Relaxed structures: NaInSe2

The amount of Ti in NaInSe2 was varied, by putting it in place of one In atom in cells of 28 and 16 atoms. In each cell the atoms and the lattice relaxed.

Ti substituting for In in NaInSe2 (R-3m), 14.3% Ti, spin-polarized, relaxed in PBEsol (VASP):
{"group": "R-3", "cell": {"a": 10.469, "c": 20.778}, "sites": [["In", "18f", 0.0488, 0.2392, 0.6667], ["Na", "3b", 0, 0, 0.5], ["Na", "18f", 0.0423, 0.2382, 0.168], ["Se", "6c", 0, 0, 0.259], ["Se", "18f", 0.0441, 0.2248, 0.9286], ["Se", "18f", 0.0481, 0.2387, 0.4077], ["Ti", "3a", 0, 0, 0]]}

Ti substituting for In in NaInSe2 (R-3m), 25% Ti, spin-polarized, relaxed in PBEsol (VASP):
{"group": "R-3m", "cell": {"a": 7.888, "c": 20.705}, "sites": [["In", "9e", 0, 0.5, 0], ["Na", "3b", 0, 0, 0.5], ["Na", "9d", 0, 0.5, 0.5], ["Se", "6c", 0, 0, 0.2587], ["Se", "18h", 0.0169, 0.5085, 0.7385], ["Ti", "3a", 0, 0, 0]]}
